Relaxed structures: Pd2Ni6Ge7Si

Biaxial strain was applied to Pd2Ni6Ge7Si in the (001) plane. Positive strain is tensile. Indices refer to the conventional cell of the ordered crystal (Pm). The atoms and the rest of the lattice relaxed, so that the only stress is the imposed one.

Pd2Ni6Ge7Si (Pm), relaxed in PBEsol (GPAW):
{"group": "Pm", "cell": {"a": 5.429, "b": 3.446, "c": 11.679, "beta": 90.29}, "sites": [["Ge", "1a", 0.1668, 0, 0.7055], ["Ge", "1a", 0.1882, 0, 0.2051], ["Ge", "1a", 0.6916, 0, 0.0516], ["Ge", "1a", 0.6996, 0, 0.5312], ["Ge", "1b", 0.3069, 0.5, 0.4476], ["Ge", "1b", 0.8097, 0.5, 0.2911], ["Ge", "1b", 0.8321, 0.5, 0.7982], ["Ni", "1a", 0.0111, 0, 0.3992], ["Ni", "1a", 0.0123, 0, 0.9154], ["Ni", "1a", 0.5069, 0, 0.3401], ["Ni", "1b", 0.4892, 0.5, 0.1556], ["Ni", "1b", 0.9941, 0.5, 0.0959], ["Ni", "1b", 0.996, 0.5, 0.588], ["Pd", "1a", 0.4957, 0, 0.8529], ["Pd", "1b", 0.4978, 0.5, 0.653], ["Si", "1b", 0.3021, 0.5, 0.9695]]}

Pd2Ni6Ge7Si (Pm), -1% biaxial strain in the (001) plane, relaxed in r2SCAN (VASP):
{"group": "Pm", "cell": {"a": 5.383, "b": 3.414, "c": 11.936, "beta": 90.33}, "sites": [["Ge", "1a", 0.1671, 0, 0.7078], ["Ge", "1a", 0.1896, 0, 0.2074], ["Ge", "1a", 0.6928, 0, 0.0495], ["Ge", "1a", 0.7011, 0, 0.529], ["Ge", "1b", 0.3046, 0.5, 0.4498], ["Ge", "1b", 0.8075, 0.5, 0.2885], ["Ge", "1b", 0.8328, 0.5, 0.7963], ["Ni", "1a", 0.0086, 0, 0.3968], ["Ni", "1a", 0.011, 0, 0.9148], ["Ni", "1a", 0.505, 0, 0.342], ["Ni", "1b", 0.4904, 0.5, 0.1534], ["Ni", "1b", 0.9968, 0.5, 0.0973], ["Ni", "1b", 0.9973, 0.5, 0.5896], ["Pd", "1a", 0.4944, 0, 0.8545], ["Pd", "1b", 0.4998, 0.5, 0.6518], ["Si", "1b", 0.3012, 0.5, 0.9714]]}

Pd2Ni6Ge7Si (Pm), -1% biaxial strain in the (001) plane, relaxed in PBEsol (GPAW):
{"group": "Pm", "cell": {"a": 5.375, "b": 3.412, "c": 11.814, "beta": 90.36}, "sites": [["Ge", "1a", 0.1669, 0, 0.7062], ["Ge", "1a", 0.1878, 0, 0.2063], ["Ge", "1a", 0.6905, 0, 0.0505], ["Ge", "1a", 0.6994, 0, 0.5301], ["Ge", "1b", 0.3075, 0.5, 0.4487], ["Ge", "1b", 0.8097, 0.5, 0.29], ["Ge", "1b", 0.8325, 0.5, 0.7976], ["Ni", "1a", 0.0108, 0, 0.3986], ["Ni", "1a", 0.0118, 0, 0.9157], ["Ni", "1a", 0.5069, 0, 0.3404], ["Ni", "1b", 0.4889, 0.5, 0.1552], ["Ni", "1b", 0.994, 0.5, 0.0963], ["Ni", "1b", 0.9966, 0.5, 0.588], ["Pd", "1a", 0.4957, 0, 0.8531], ["Pd", "1b", 0.4988, 0.5, 0.6529], ["Si", "1b", 0.3021, 0.5, 0.9705]]}

Pd2Ni6Ge7Si (Pm), -0.5% biaxial strain in the (001) plane, relaxed in r2SCAN (VASP):
{"group": "Pm", "cell": {"a": 5.411, "b": 3.431, "c": 11.868, "beta": 90.3}, "sites": [["Ge", "1a", 0.1669, 0, 0.7074], ["Ge", "1a", 0.1898, 0, 0.2069], ["Ge", "1a", 0.6935, 0, 0.05], ["Ge", "1a", 0.701, 0, 0.5295], ["Ge", "1b", 0.3043, 0.5, 0.4493], ["Ge", "1b", 0.8075, 0.5, 0.2891], ["Ge", "1b", 0.8327, 0.5, 0.7966], ["Ni", "1a", 0.0085, 0, 0.3972], ["Ni", "1a", 0.0113, 0, 0.9147], ["Ni", "1a", 0.5048, 0, 0.3419], ["Ni", "1b", 0.4907, 0.5, 0.1536], ["Ni", "1b", 0.997, 0.5, 0.5895], ["Ni", "1b", 0.997, 0.5, 0.0971], ["Pd", "1a", 0.4943, 0, 0.8544], ["Pd", "1b", 0.4994, 0.5, 0.6519], ["Si", "1b", 0.3013, 0.5, 0.9709]]}

Pd2Ni6Ge7Si (Pm), -0.5% biaxial strain in the (001) plane, relaxed in PBEsol (GPAW):
{"group": "Pm", "cell": {"a": 5.402, "b": 3.429, "c": 11.744, "beta": 90.32}, "sites": [["Ge", "1a", 0.1669, 0, 0.7059], ["Ge", "1a", 0.188, 0, 0.2057], ["Ge", "1a", 0.691, 0, 0.0511], ["Ge", "1a", 0.6995, 0, 0.5307], ["Ge", "1b", 0.3072, 0.5, 0.4481], ["Ge", "1b", 0.8097, 0.5, 0.2906], ["Ge", "1b", 0.8323, 0.5, 0.7979], ["Ni", "1a", 0.0109, 0, 0.3989], ["Ni", "1a", 0.0121, 0, 0.9155], ["Ni", "1a", 0.507, 0, 0.3402], ["Ni", "1b", 0.489, 0.5, 0.1554], ["Ni", "1b", 0.9941, 0.5, 0.0961], ["Ni", "1b", 0.9963, 0.5, 0.588], ["Pd", "1a", 0.4957, 0, 0.853], ["Pd", "1b", 0.4983, 0.5, 0.6529], ["Si", "1b", 0.3021, 0.5, 0.97]]}

Pd2Ni6Ge7Si (Pm), +0.5% biaxial strain in the (001) plane, relaxed in r2SCAN (VASP):
{"group": "Pm", "cell": {"a": 5.465, "b": 3.466, "c": 11.743, "beta": 90.24}, "sites": [["Ge", "1a", 0.1666, 0, 0.7066], ["Ge", "1a", 0.1903, 0, 0.2058], ["Ge", "1a", 0.6945, 0, 0.051], ["Ge", "1a", 0.7015, 0, 0.5307], ["Ge", "1b", 0.3039, 0.5, 0.4483], ["Ge", "1b", 0.8074, 0.5, 0.2902], ["Ge", "1b", 0.8322, 0.5, 0.7973], ["Ni", "1a", 0.0087, 0, 0.3977], ["Ni", "1a", 0.0115, 0, 0.9145], ["Ni", "1a", 0.5047, 0, 0.3416], ["Ni", "1b", 0.4911, 0.5, 0.1539], ["Ni", "1b", 0.9967, 0.5, 0.5894], ["Ni", "1b", 0.9973, 0.5, 0.0968], ["Pd", "1a", 0.4937, 0, 0.8543], ["Pd", "1b", 0.4988, 0.5, 0.652], ["Si", "1b", 0.301, 0.5, 0.97]]}

Pd2Ni6Ge7Si (Pm), +0.5% biaxial strain in the (001) plane, relaxed in PBEsol (GPAW):
{"group": "Pm", "cell": {"a": 5.456, "b": 3.463, "c": 11.615, "beta": 90.26}, "sites": [["Ge", "1a", 0.1667, 0, 0.7051], ["Ge", "1a", 0.1884, 0, 0.2045], ["Ge", "1a", 0.6922, 0, 0.0522], ["Ge", "1a", 0.6997, 0, 0.5318], ["Ge", "1b", 0.3066, 0.5, 0.447], ["Ge", "1b", 0.8097, 0.5, 0.2917], ["Ge", "1b", 0.8319, 0.5, 0.7985], ["Ni", "1a", 0.0113, 0, 0.3994], ["Ni", "1a", 0.0126, 0, 0.9153], ["Ni", "1a", 0.5069, 0, 0.3399], ["Ni", "1b", 0.4893, 0.5, 0.1558], ["Ni", "1b", 0.9942, 0.5, 0.0957], ["Ni", "1b", 0.9958, 0.5, 0.5879], ["Pd", "1a", 0.4957, 0, 0.8529], ["Pd", "1b", 0.4973, 0.5, 0.653], ["Si", "1b", 0.302, 0.5, 0.969]]}

Pd2Ni6Ge7Si (Pm), +1% biaxial strain in the (001) plane, relaxed in r2SCAN (VASP):
{"group": "Pm", "cell": {"a": 5.492, "b": 3.483, "c": 11.684, "beta": 90.21}, "sites": [["Ge", "1a", 0.1666, 0, 0.7063], ["Ge", "1a", 0.1907, 0, 0.2052], ["Ge", "1a", 0.6952, 0, 0.0516], ["Ge", "1a", 0.7017, 0, 0.5311], ["Ge", "1b", 0.3036, 0.5, 0.4478], ["Ge", "1b", 0.8073, 0.5, 0.2908], ["Ge", "1b", 0.832, 0.5, 0.7974], ["Ni", "1a", 0.0089, 0, 0.3978], ["Ni", "1a", 0.0115, 0, 0.9144], ["Ni", "1a", 0.5044, 0, 0.3415], ["Ni", "1b", 0.4914, 0.5, 0.154], ["Ni", "1b", 0.9966, 0.5, 0.5893], ["Ni", "1b", 0.9974, 0.5, 0.0967], ["Pd", "1a", 0.4935, 0, 0.8544], ["Pd", "1b", 0.4985, 0.5, 0.652], ["Si", "1b", 0.3008, 0.5, 0.9696]]}

Pd2Ni6Ge7Si (Pm), +1% biaxial strain in the (001) plane, relaxed in PBEsol (GPAW):
{"group": "Pm", "cell": {"a": 5.483, "b": 3.48, "c": 11.552, "beta": 90.23}, "sites": [["Ge", "1a", 0.1666, 0, 0.7048], ["Ge", "1a", 0.1887, 0, 0.204], ["Ge", "1a", 0.6927, 0, 0.0528], ["Ge", "1a", 0.6999, 0, 0.5324], ["Ge", "1b", 0.3063, 0.5, 0.4465], ["Ge", "1b", 0.8096, 0.5, 0.2923], ["Ge", "1b", 0.8318, 0.5, 0.7988], ["Ni", "1a", 0.0114, 0, 0.3997], ["Ni", "1a", 0.0128, 0, 0.9152], ["Ni", "1a", 0.5068, 0, 0.3398], ["Ni", "1b", 0.4894, 0.5, 0.1559], ["Ni", "1b", 0.9942, 0.5, 0.0955], ["Ni", "1b", 0.9955, 0.5, 0.5879], ["Pd", "1a", 0.4956, 0, 0.8529], ["Pd", "1b", 0.4969, 0.5, 0.653], ["Si", "1b", 0.3018, 0.5, 0.9685]]}

Pd2Ni6Ge7Si (Pm), +1% biaxial strain in the (001) plane, other dimensions held, relaxed in r2SCAN (VASP):
{"group": "Pm", "cell": {"a": 5.492, "b": 3.483, "c": 11.803, "beta": 90.27}, "sites": [["Ge", "1a", 0.1676, 0, 0.7067], ["Ge", "1a", 0.1913, 0, 0.2059], ["Ge", "1a", 0.6956, 0, 0.0508], ["Ge", "1a", 0.7024, 0, 0.5309], ["Ge", "1b", 0.3028, 0.5, 0.4485], ["Ge", "1b", 0.8064, 0.5, 0.2901], ["Ge", "1b", 0.8313, 0.5, 0.7972], ["Ni", "1a", 0.0078, 0, 0.3973], ["Ni", "1a", 0.011, 0, 0.9142], ["Ni", "1a", 0.504, 0, 0.3421], ["Ni", "1b", 0.4918, 0.5, 0.1533], ["Ni", "1b", 0.9973, 0.5, 0.5899], ["Ni", "1b", 0.9983, 0.5, 0.097], ["Pd", "1a", 0.4929, 0, 0.8547], ["Pd", "1b", 0.4994, 0.5, 0.6517], ["Si", "1b", 0.3002, 0.5, 0.9698]]}

Pd2Ni6Ge7Si (Pm), +1% biaxial strain in the (001) plane, other dimensions held, relaxed in PBEsol (GPAW):
{"group": "Pm", "cell": {"a": 5.483, "b": 3.48, "c": 11.679, "beta": 90.29}, "sites": [["Ge", "1a", 0.1677, 0, 0.7052], ["Ge", "1a", 0.1893, 0, 0.2047], ["Ge", "1a", 0.6932, 0, 0.052], ["Ge", "1a", 0.7005, 0, 0.532], ["Ge", "1b", 0.3055, 0.5, 0.4472], ["Ge", "1b", 0.8086, 0.5, 0.2916], ["Ge", "1b", 0.8311, 0.5, 0.7985], ["Ni", "1a", 0.0103, 0, 0.3991], ["Ni", "1a", 0.0121, 0, 0.9151], ["Ni", "1a", 0.5062, 0, 0.3404], ["Ni", "1b", 0.4898, 0.5, 0.1552], ["Ni", "1b", 0.9952, 0.5, 0.096], ["Ni", "1b", 0.9963, 0.5, 0.5883], ["Pd", "1a", 0.4949, 0, 0.8533], ["Pd", "1b", 0.498, 0.5, 0.6528], ["Si", "1b", 0.3012, 0.5, 0.9688]]}
